Relaxed structures: KAgCdS2

In KAgCdS2, every K atom was replaced by Rb, Cs or Tl. Each began in the structure of KAgCdS2, and the atoms and the lattice relaxed within its symmetry.

KAgCdS2 (P2/c), relaxed in PBEsol (VASP):
{"group": "P2/c", "cell": {"a": 7.051, "b": 5.42, "c": 6.895, "beta": 104.61}, "sites": [["Ag", "2b", 0.5, 0.5, 0], ["Cd", "2f", 0.5, 0.0045, 0.75], ["K", "2e", 0, 0.2869, 0.25], ["S", "4g", 0.2608, 0.1949, 0.9406]]}

KAgCdS2 (P2/c), relaxed in HSE06 (VASP):
{"group": "P2/c", "cell": {"a": 7.133, "b": 5.725, "c": 6.943, "beta": 103.89}, "sites": [["Ag", "2b", 0.5, 0.5, 0], ["Cd", "2f", 0.5, 0.0041, 0.75], ["K", "2e", 0, 0.2682, 0.25], ["S", "4g", 0.2713, 0.1967, 0.9459]]}

RbAgCdS2 (P2/c), relaxed in PBEsol (VASP):
{"group": "P2/c", "cell": {"a": 7.403, "b": 5.885, "c": 6.418, "beta": 110.59}, "sites": [["Ag", "2b", 0.5, 0.5, 0], ["Cd", "2f", 0.5, 0.0001, 0.25], ["Rb", "2e", 0, 0.2644, 0.25], ["S", "4g", 0.269, 0.2114, 0.9061]]}

CsAgCdS2 (started in P2/c), relaxed in PBEsol (VASP) (doubtful: it relaxed to a cell whose proportions differ from the given one's by over 8%):
{"group": "Cmme", "cell": {"a": 6.35, "b": 14.019, "c": 6.141}, "sites": [["Ag", "4d", 0, 0, 0.5], ["Cd", "4a", 0.25, 0, 0], ["Cs", "4g", 0, 0.25, 0.7382], ["S", "8m", 0, 0.1105, 0.2141]]}

TlAgCdS2 (P2/c), relaxed in HSE06 (VASP):
{"group": "P2/c", "cell": {"a": 7.029, "b": 5.824, "c": 6.923, "beta": 105.06}, "sites": [["Ag", "2b", 0.5, 0.5, 0], ["Cd", "2f", 0.5, 0.0054, 0.75], ["S", "4g", 0.2699, 0.1961, 0.9435], ["Tl", "2e", 0, 0.2504, 0.25]]}

TlAgCdS2 (P2/c), held on the lattice of KAgCdS2, relaxed in r2SCAN (VASP):
{"group": "P2/c", "cell": {"a": 7.135, "b": 5.509, "c": 6.943, "beta": 104.44}, "sites": [["Ag", "2b", 0.5, 0.5, 0], ["Cd", "2f", 0.5, 0.005, 0.75], ["S", "4g", 0.2632, 0.1929, 0.9429], ["Tl", "2e", 0, 0.2952, 0.25]]}

TlAgCdS2 (P2/c), held on the lattice of KAgCdS2, relaxed in PBEsol (VASP):
{"group": "P2/c", "cell": {"a": 7.051, "b": 5.42, "c": 6.895, "beta": 104.61}, "sites": [["Ag", "2b", 0.5, 0.5, 0], ["Cd", "2f", 0.5, 0.006, 0.75], ["S", "4g", 0.2595, 0.1934, 0.943], ["Tl", "2e", 0, 0.3019, 0.25]]}

TlAgCdS2 (P2/c), held on the lattice of KAgCdS2, relaxed in HSE06 (VASP):
{"group": "P2/c", "cell": {"a": 7.135, "b": 5.721, "c": 6.944, "beta": 103.89}, "sites": [["Ag", "2b", 0.5, 0.5, 0], ["Cd", "2f", 0.5, 0.0036, 0.75], ["S", "4g", 0.2713, 0.1943, 0.9465], ["Tl", "2e", 0, 0.2542, 0.25]]}
